Computed properties of Sr2Mn4SiGe3 (Amm2)

This crystal was modelled from SrMn2Ge2 (I4/mmm) by replacing 25% of the Ge by Si in an ordered pattern.

We optimised the atoms and lattice with plane-wave r2SCAN, keeping the symmetry. For comparison we relaxed it with PBEsol and the machine-learned potential SevenNet-l3i5.

Computing times, on virtual CPUs of a shared AMD EPYC server
Method | k-points | One run
r2SCAN | 6×7×7 | 3.6 min on 2 CPUs
PBEsol | 6×7×7 | 3.9 min on 1 CPU
SevenNet-l3i5 | n/a | under 1 s on 1 CPU
PBEsol+DMFT (w2dynamics) | 6×6×6 | not given
One run is the wall time to compute the 10-atom cell from scratch, at fixed geometry with those k-points, plus any analysis of its bands, orbitals and charges, which differs between methods. DMFT's k-points and times are for primitive cells, which can have fewer atoms, and one run covers its bands and all the iterations of its loop.

r2SCAN tends to overstate a metal's moments. The formation energy's elemental references include antiferromagnetic fcc Mn. Bulk Sr2Mn4SiGe3 was computed with parallel spins. At its relaxed geometry under PBEsol, the lower of two antiparallel starts ends within 15 meV per magnetic atom, so the true order is left open. That test may not hold for r2SCAN, which finds much larger moments.

data_Sr2Mn4SiGe3
_symmetry_space_group_name_H-M 'Amm2'
_symmetry_Int_Tables_number 38
_cell_length_a 6.111
_cell_length_b 6.108
_cell_length_c 11.021
_cell_angle_alpha 90
_cell_angle_beta 90
_cell_angle_gamma 90
loop_
_atom_site_label
_atom_site_fract_x
_atom_site_fract_y
_atom_site_fract_z
Mn1 0.2458 0.2537 0.249
Si1 0 0 0.6231
Ge1 0.5 0 0.1269
Ge2 0.5 0 0.8749
Ge3 0 0 0.3795
Sr1 0 0 0.0001
Sr2 0.5 0 0.4994

Property | r2SCAN | PBEsol | SevenNet-l3i5
Formation energy (eV/atom) | −0.449 | −0.318 | −0.341
Spin moment per atom (μB) | 1.58 | 0.81 | n/a
Volume per atom (Å³) | 20.57 | 17.78 | 18.95
Bulk modulus (GPa) | 61 | 79 | 55

It has no band gap in r2SCAN. Dynamical mean-field theory (PBEsol+DMFT in w2dynamics; U = 6 eV and J = 0.76 eV on Mn d) describes the paramagnet at 600 K. Such results depend on U and J. The paramagnet is a bad metal, in which d electrons of Mn scatter too strongly to form quasiparticles, so it has no mass enhancement. It has unscreened d moments of up to 3.4 μB.

At 0 K, PBEsol finds no imaginary vibration at the zone centre.